Relaxed structures: CdHg5Te6

Biaxial strain was applied to CdHg5Te6 in the (001) plane. Positive strain is tensile. Indices refer to the conventional cell of the ordered crystal (C2). The atoms and the rest of the lattice relaxed, so that the only stress is the imposed one.

CdHg5Te6 (C2), +1% biaxial strain in the (001) plane, relaxed in PBE (VASP):
{"group": "C2", "cell": {"a": 22.214, "b": 4.883, "c": 7.932, "beta": 107.88}, "sites": [["Cd", "2b", 0, 0.451, 0.5], ["Hg", "2a", 0, 0.9865, 0], ["Hg", "4c", 0.1645, 0.9907, 0.8159], ["Hg", "4c", 0.1684, 0.488, 0.3301], ["Te", "4c", 0.0798, 0.6027, 0.8411], ["Te", "4c", 0.0799, 0.1021, 0.3418], ["Te", "4c", 0.2493, 0.3477, 0.7491]]}

CdHg5Te6 (C2), +2% biaxial strain in the (001) plane, relaxed in PBE (VASP):
{"group": "C2", "cell": {"a": 22.435, "b": 4.931, "c": 7.89, "beta": 107.68}, "sites": [["Cd", "2b", 0, 0.4565, 0.5], ["Hg", "2a", 0, 0.9926, 0], ["Hg", "4c", 0.1646, 0.9844, 0.8123], ["Hg", "4c", 0.1683, 0.4832, 0.3261], ["Te", "4c", 0.0793, 0.6099, 0.841], ["Te", "4c", 0.0796, 0.1094, 0.3418], ["Te", "4c", 0.2491, 0.3385, 0.7489]]}

CdHg5Te6 (C2), +3% biaxial strain in the (001) plane, relaxed in PBE (VASP):
{"group": "C2", "cell": {"a": 22.655, "b": 4.979, "c": 7.851, "beta": 107.53}, "sites": [["Cd", "2b", 0, 0.4633, 0.5], ["Hg", "2a", 0, 0.9999, 0], ["Hg", "4c", 0.1648, 0.9777, 0.8095], ["Hg", "4c", 0.1681, 0.4779, 0.3224], ["Te", "4c", 0.0787, 0.6175, 0.8412], ["Te", "4c", 0.0791, 0.1169, 0.342], ["Te", "4c", 0.2491, 0.3283, 0.7488]]}

CdHg5Te6 (C2), +3% biaxial strain in the (001) plane, other dimensions held, relaxed in PBE (VASP):
{"group": "C2", "cell": {"a": 22.654, "b": 4.979, "c": 8.002, "beta": 108.65}, "sites": [["Cd", "2b", 0, 0.4627, 0.5], ["Hg", "2a", 0, 0.0109, 0], ["Hg", "4c", 0.1646, 0.977, 0.8067], ["Hg", "4c", 0.1686, 0.4762, 0.3239], ["Te", "4c", 0.0787, 0.6183, 0.8388], ["Te", "4c", 0.0791, 0.1163, 0.3406], ["Te", "4c", 0.2491, 0.3254, 0.748]]}
